MgZn5Te6 (Cm)

This crystal was built from MgZn5O6 (Cm; itself made from ZnO by substitution) by replacing O by Te.

Method
VASP relaxed the cell in PBE, with PBE PAW potentials (Mg, Zn, Te), a 520 eV cutoff, Gaussian smearing of 0.02 eV. That geometry also served for the hybrid HSE06@PBE (GPAW). A copy was also relaxed with the machine-learned potential MACE-MPA-0.

Computing times, on virtual CPUs of a shared server
Method | k-points | One run
PBE (VASP) | 6×6×3 | not given
rSCAN (VASP) | 6×6×3 | not given
HSE06@PBE (GPAW) | 4×4×2 | 22 min on 8 CPUs
MACE-MPA-0 | n/a | under 1 s on 1 CPU
One run is the wall time to compute the 12-atom cell from scratch, at fixed geometry with those k-points, plus any analysis of its bands, orbitals and charges, which differs between methods.

Spin-orbit coupling is left out of the properties listed below, though the crystal holds Te.

Structure
The crystal is monoclinic (Cm). Its primitive cell in POSCAR format:
MgZn5Te6
1.0
0 -4.3991 0
-8.1833 2.1995 0.0651
2.7717 0 -10.1477
Te Mg Zn
6 1 5
Direct
0.8504 0.7008 0.8289
0.237 0.4741 0.0974
0.5161 0.0322 0.1508
0.9062 0.8125 0.4241
0.1742 0.3485 0.4807
0.5699 0.1399 0.7638
0.7788 0.5575 0.5556
0.7227 0.4455 0.9455
0.1115 0.223 0.2183
0.3918 0.7835 0.2731
0.0548 0.1095 0.6105
0.4472 0.8943 0.8907

Mg has 4 Te at 2.77 to 2.80 Å; Zn has 4 Te at 2.66 to 2.71 Å.

Properties
Band gap (eV): PBE gives 1.15, HSE06@PBE gives 1.96
Formation energy (eV/atom): PBE gives −0.520, MACE-MPA-0 gives −0.556
Volume per atom (Å³): PBE gives 30.38, MACE-MPA-0 gives 30.72
Bulk modulus (GPa): MACE-MPA-0 gives 44
Harmonic-mean electron mass (m_e): PBE gives 0.093
Harmonic-mean hole mass (m_e): PBE gives 0.25

In PBE the gap is direct; the valence edge is mainly Te p; the conduction edge is mainly Zn s and Te s.

Stability
At 0 K, MACE-MPA-0 finds no imaginary vibration in a supercell of 24 atoms.